Relaxed structures: BiSCl

Hydrostatic pressure was applied to BiSCl. The atoms and the lattice relaxed at each pressure.

BiSCl (Pnma), relaxed in PBE+D3 (CP2K):
{"group": "Pnma", "cell": {"a": 8.065, "b": 4.076, "c": 9.662}, "sites": [["Bi", "4c", 0.1378, 0.25, 0.1373], ["Cl", "4c", 0.0063, 0.25, 0.682], ["S", "4c", 0.1743, 0.75, 0.9479]]}

BiSCl (Pnma), at 1.5 GPa, relaxed in r2SCAN+D3(BJ) (VASP):
{"group": "Pnma", "cell": {"a": 7.702, "b": 3.962, "c": 9.631}, "sites": [["Bi", "4c", 0.1477, 0.25, 0.1346], ["Cl", "4c", 0.0126, 0.25, 0.6844], ["S", "4c", 0.1766, 0.75, 0.9465]]}

BiSCl (Pnma), at 1.5 GPa, relaxed in PBE+D3(BJ) (GPAW):
{"group": "Pnma", "cell": {"a": 7.648, "b": 3.96, "c": 9.524}, "sites": [["Bi", "4c", 0.1537, 0.25, 0.1347], ["Cl", "4c", 0.0108, 0.25, 0.6816], ["S", "4c", 0.1772, 0.75, 0.9434]]}

BiSCl (Pnma), at 1.5 GPa, relaxed in PBE+D3 (CP2K):
{"group": "Pnma", "cell": {"a": 7.84, "b": 4.039, "c": 9.502}, "sites": [["Bi", "4c", 0.1497, 0.25, 0.1355], ["Cl", "4c", 0.0045, 0.25, 0.6787], ["S", "4c", 0.1751, 0.75, 0.9434]]}

BiSCl (Pnma), at 3 GPa, relaxed in r2SCAN+D3(BJ) (VASP):
{"group": "Pnma", "cell": {"a": 7.609, "b": 3.939, "c": 9.461}, "sites": [["Bi", "4c", 0.1547, 0.25, 0.1341], ["Cl", "4c", 0.0094, 0.25, 0.6803], ["S", "4c", 0.1759, 0.75, 0.9431]]}

BiSCl (Pnma), at 3 GPa, relaxed in PBE+D3(BJ) (GPAW):
{"group": "Pnma", "cell": {"a": 7.543, "b": 3.938, "c": 9.383}, "sites": [["Bi", "4c", 0.1608, 0.25, 0.1337], ["Cl", "4c", 0.0077, 0.25, 0.6784], ["S", "4c", 0.1766, 0.75, 0.9402]]}

BiSCl (Pnma), at 3 GPa, relaxed in PBE+D3 (CP2K):
{"group": "Pnma", "cell": {"a": 7.686, "b": 4.009, "c": 9.403}, "sites": [["Bi", "4c", 0.1582, 0.25, 0.1337], ["Cl", "4c", 0.0034, 0.25, 0.6768], ["S", "4c", 0.1754, 0.75, 0.9403]]}

BiSCl (Pnma), at 6 GPa, relaxed in r2SCAN+D3(BJ) (VASP):
{"group": "Pnma", "cell": {"a": 7.455, "b": 3.906, "c": 9.237}, "sites": [["Bi", "4c", 0.1658, 0.25, 0.1323], ["Cl", "4c", 0.0046, 0.25, 0.6754], ["S", "4c", 0.1743, 0.75, 0.9382]]}

BiSCl (Pnma), at 6 GPa, relaxed in PBE+D3(BJ) (GPAW):
{"group": "Pnma", "cell": {"a": 7.375, "b": 3.913, "c": 9.17}, "sites": [["Bi", "4c", 0.173, 0.25, 0.1309], ["Cl", "4c", 0.002, 0.25, 0.6743], ["S", "4c", 0.1745, 0.75, 0.9352]]}

BiSCl (Pnma), at 6 GPa, relaxed in PBE+D3 (CP2K):
{"group": "Pnma", "cell": {"a": 7.477, "b": 3.973, "c": 9.227}, "sites": [["Bi", "4c", 0.1717, 0.25, 0.13], ["Cl", "4c", 0.0002, 0.75, 0.3261], ["S", "4c", 0.1743, 0.75, 0.9351]]}
